Relaxed structures: Ce3AlC

In Ce3AlC, one Al atom in 7 was replaced by Ga or Pb. All runs used one cell of 35 atoms, in which the atoms and the lattice relaxed.

Ce3AlC (R-3m), spin-polarized, relaxed in PBEsol:
{"group": "R-3m", "cell": {"a": 6.869, "c": 8.409}, "sites": [["Al", "3a", 0, 0, 0], ["C", "3b", 0, 0, 0.5], ["Ce", "9e", 0, 0.5, 0]]}

Ga substituting for Al in Ce3AlC (R-3m), 1 in 7, spin-polarized, relaxed in PBEsol:
{"group": "R-3", "cell": {"a": 18.16, "c": 8.404}, "sites": [["Al", "18f", 0.0478, 0.8096, 0.6664], ["C", "3b", 0, 0, 0.5], ["C", "18f", 0.0476, 0.8096, 0.1667], ["Ce", "9e", 0, 0.5, 0], ["Ce", "18f", 0.0237, 0.9052, 0.332], ["Ce", "18f", 0.0238, 0.4047, 0.3333], ["Ce", "18f", 0.0711, 0.2134, 0], ["Ga", "3a", 0, 0, 0]]}

Pb substituting for Al in Ce3AlC (R-3m), 1 in 7, spin-polarized, relaxed in PBEsol:
{"group": "R-3", "cell": {"a": 18.212, "c": 8.428}, "sites": [["Al", "18f", 0.0475, 0.8093, 0.6671], ["C", "3b", 0, 0, 0.5], ["C", "18f", 0.0475, 0.8098, 0.1664], ["Ce", "9e", 0, 0.5, 0], ["Ce", "18f", 0.0241, 0.4048, 0.3323], ["Ce", "18f", 0.0246, 0.904, 0.3371], ["Ce", "18f", 0.0727, 0.2172, 0.9989], ["Pb", "3a", 0, 0, 0]]}
